Relaxed structures: GaB3N2P2

In GaB3N2P2, a fraction x of the Ga atoms was replaced by In. Every composition used one cell of 16 atoms with 2 of these sites, and the atoms and the lattice relaxed.

GaB3N2P2 (Cm), relaxed in PBEsol:
{"group": "Cm", "cell": {"a": 12.046, "b": 2.884, "c": 10.117, "beta": 93.08}, "sites": [["B", "2a", 0.0251, 0.5, 0.8288], ["B", "2a", 0.1984, 0.5, 0.1709], ["B", "2a", 0.2015, 0, 0.396], ["B", "2a", 0.2547, 0.5, 0.6824], ["B", "2a", 0.2833, 0, 0.8917], ["B", "2a", 0.476, 0.5, 0.0237], ["Ga", "2a", 0.051, 0, 0.4824], ["Ga", "2a", 0.3947, 0, 0.2807], ["N", "2a", 0.0132, 0, 0.8845], ["N", "2a", 0.2276, 0, 0.2468], ["N", "2a", 0.2802, 0, 0.7522], ["N", "2a", 0.402, 0.5, 0.4101], ["P", "2a", 0.0318, 0.5, 0.1288], ["P", "2a", 0.0865, 0.5, 0.6601], ["P", "2a", 0.2751, 0.5, 0.4859], ["P", "2a", 0.2989, 0.5, 0.0084]]}

InB3N2P2 (Cm), unstable to distortion according to a learned potential, relaxed in PBEsol:
{"group": "Cm", "cell": {"a": 14.634, "b": 2.801, "c": 10.205, "beta": 96.32}, "sites": [["B", "2a", 0.0436, 0.5, 0.1501], ["B", "2a", 0.0515, 0, 0.9511], ["B", "2a", 0.2021, 0, 0.6097], ["B", "2a", 0.2074, 0.5, 0.8249], ["B", "2a", 0.2311, 0.5, 0.3206], ["B", "2a", 0.2569, 0, 0.1188], ["In", "2a", 0.0321, 0, 0.5473], ["In", "2a", 0.3878, 0, 0.7647], ["N", "2a", 0.0356, 0, 0.0866], ["N", "2a", 0.2251, 0, 0.7543], ["N", "2a", 0.2503, 0, 0.2566], ["N", "2a", 0.3752, 0.5, 0.5838], ["P", "2a", 0.0718, 0.5, 0.8439], ["P", "2a", 0.0871, 0.5, 0.3315], ["P", "2a", 0.2662, 0.5, 0.5172], ["P", "2a", 0.2762, 0.5, 0.0055]]}
